HfTe2I2 (P-1)

HfTe2I2 was derived from ZrSe2I2 (P-1) by replacing Zr by Hf, then replacing Se by Te.

Method
We optimised the atoms and lattice with plane-wave HSE06+D3 in VASP, keeping the symmetry. For comparison we relaxed it with r2SCAN+D3(BJ) (VASP) and the machine-learned potential PET-MAD-S 1.6+D3(BJ).

Computing times, on virtual CPUs of a shared Intel Xeon server
Method | k-points | One run
HSE06+D3 (VASP) | 2×2×2 | not given
r2SCAN+D3(BJ) (VASP) | 4×4×4 | not given
GLLB-SC (GPAW) | 4×4×4 | 6.5 min on 2 CPUs
revM06 (VASP) | 2×2×2 | not given
PET-MAD-S 1.6+D3(BJ) | n/a | under 1 s on 1 CPU
One run is the wall time to compute the 10-atom cell from scratch, at fixed geometry with those k-points, plus any analysis of its bands, orbitals and charges, which differs between methods. Semilocal runs correct the energies, forces and stresses of HSE06+D3 (VASP) for a coarse k-mesh, and a single run's time leaves them out.

Spin-orbit coupling is left out of the properties listed below, though the crystal holds I and Te. The formation energy's elemental references include the I2 molecule. HSE06+D3 (VASP): In tests on layered crystals, this functional mostly had a layer's own lattice within 1%, but put the layers 2 to 3% too far apart. The HSE06+D3 k-mesh is coarse, which can put its gap about 0.05 eV off.

Properties
Method | Band gap (eV) | Formation energy (eV/atom) | Volume per atom (Å³) | Bulk modulus (GPa)
HSE06+D3 | 1.57 | n/a | 35.50 | n/a
r2SCAN+D3(BJ) | 1.10 | −0.912 | 35.23 | n/a
PET-MAD-S 1.6+D3(BJ) | n/a | −0.921 | 34.80 | 20

revM06 typically makes a semiconductor's gap 1.3 eV too wide. The hybrid revM06 in the program VASP disagrees on the band gap, giving 3.02 eV.

Stability
At 0 K, PET-MAD-S 1.6+D3(BJ) finds no imaginary vibration in a supercell of 80 atoms.

Structure
data_HfTe2I2
_symmetry_space_group_name_H-M 'P-1'
_symmetry_Int_Tables_number 2
_cell_length_a 7.325
_cell_length_b 7.579
_cell_length_c 8.002
_cell_angle_alpha 90.76
_cell_angle_beta 110.61
_cell_angle_gamma 118.87
loop_
_atom_site_label
_atom_site_fract_x
_atom_site_fract_y
_atom_site_fract_z
Te1 0.3299 0.4202 0.6775
Te2 0.2642 0.5287 0.1108
Hf1 0.6388 0.7742 0.0008
I1 0.1516 0.9852 0.2307
I2 0.7218 0.1306 0.231